Relaxed structures: Mg7PbSe6Te2

A uniaxial stress strained Mg7PbSe6Te2 along [001]. Positive strain is tensile. Indices refer to the conventional cell of the ordered crystal (Amm2). The atoms and the rest of the lattice relaxed, so that the only stress is the imposed one.

Mg7PbSe6Te2 (Amm2), -2.4% uniaxial strain along [001], relaxed in PBEsol:
{"group": "Amm2", "cell": {"a": 4.373, "b": 17.647, "c": 12.076}, "sites": [["Mg", "2b", 0.5, 0, 0.2417], ["Mg", "4d", 0, 0.1212, 0.4786], ["Mg", "4d", 0, 0.1244, 0.0105], ["Mg", "4e", 0.5, 0.2481, 0.7674], ["Pb", "2b", 0.5, 0, 0.7486], ["Se", "2a", 0, 0, 0.1249], ["Se", "2a", 0, 0, 0.5934], ["Se", "4e", 0.5, 0.1214, 0.3633], ["Se", "4e", 0.5, 0.1328, 0.897], ["Te", "4d", 0, 0.2408, 0.6289]]}

Mg7PbSe6Te2 (Amm2), -1.2% uniaxial strain along [001], relaxed in PBEsol:
{"group": "Amm2", "cell": {"a": 4.352, "b": 17.55, "c": 12.225}, "sites": [["Mg", "2b", 0.5, 0, 0.2419], ["Mg", "4d", 0, 0.1214, 0.4791], ["Mg", "4d", 0, 0.1243, 0.0101], ["Mg", "4e", 0.5, 0.2481, 0.7671], ["Pb", "2b", 0.5, 0, 0.748], ["Se", "2a", 0, 0, 0.1251], ["Se", "2a", 0, 0, 0.5936], ["Se", "4e", 0.5, 0.1214, 0.3638], ["Se", "4e", 0.5, 0.1327, 0.8964], ["Te", "4d", 0, 0.241, 0.629]]}

Mg7PbSe6Te2 (Amm2), +1.2% uniaxial strain along [001], relaxed in PBEsol:
{"group": "Amm2", "cell": {"a": 4.311, "b": 17.358, "c": 12.522}, "sites": [["Mg", "2b", 0.5, 0, 0.2424], ["Mg", "4d", 0, 0.1218, 0.48], ["Mg", "4d", 0, 0.1241, 0.0095], ["Mg", "4e", 0.5, 0.2481, 0.7667], ["Pb", "2b", 0.5, 0, 0.747], ["Se", "2a", 0, 0, 0.1255], ["Se", "2a", 0, 0, 0.594], ["Se", "4e", 0.5, 0.1214, 0.3647], ["Se", "4e", 0.5, 0.1326, 0.8955], ["Te", "4d", 0, 0.2412, 0.6292]]}

Mg7PbSe6Te2 (Amm2), +2.4% uniaxial strain along [001], relaxed in PBEsol:
{"group": "Amm2", "cell": {"a": 4.291, "b": 17.264, "c": 12.67}, "sites": [["Mg", "2b", 0.5, 0, 0.2426], ["Mg", "4d", 0, 0.1219, 0.4804], ["Mg", "4d", 0, 0.124, 0.0092], ["Mg", "4e", 0.5, 0.2481, 0.7665], ["Pb", "2b", 0.5, 0, 0.7465], ["Se", "2a", 0, 0, 0.1256], ["Se", "2a", 0, 0, 0.5941], ["Se", "4e", 0.5, 0.1214, 0.365], ["Se", "4e", 0.5, 0.1325, 0.895], ["Te", "4d", 0, 0.2413, 0.6293]]}

Mg7PbSe6Te2 (Amm2), +2.4% uniaxial strain along [001], other dimensions held, relaxed in PBEsol:
{"group": "Amm2", "cell": {"a": 4.332, "b": 17.453, "c": 12.67}, "sites": [["Mg", "2b", 0.5, 0, 0.2427], ["Mg", "4d", 0, 0.1217, 0.4808], ["Mg", "4d", 0, 0.124, 0.0088], ["Mg", "4e", 0.5, 0.2485, 0.7665], ["Pb", "2b", 0.5, 0, 0.7468], ["Se", "2a", 0, 0, 0.1253], ["Se", "2a", 0, 0, 0.5946], ["Se", "4e", 0.5, 0.1213, 0.3653], ["Se", "4e", 0.5, 0.1326, 0.8946], ["Te", "4d", 0, 0.2418, 0.6292]]}
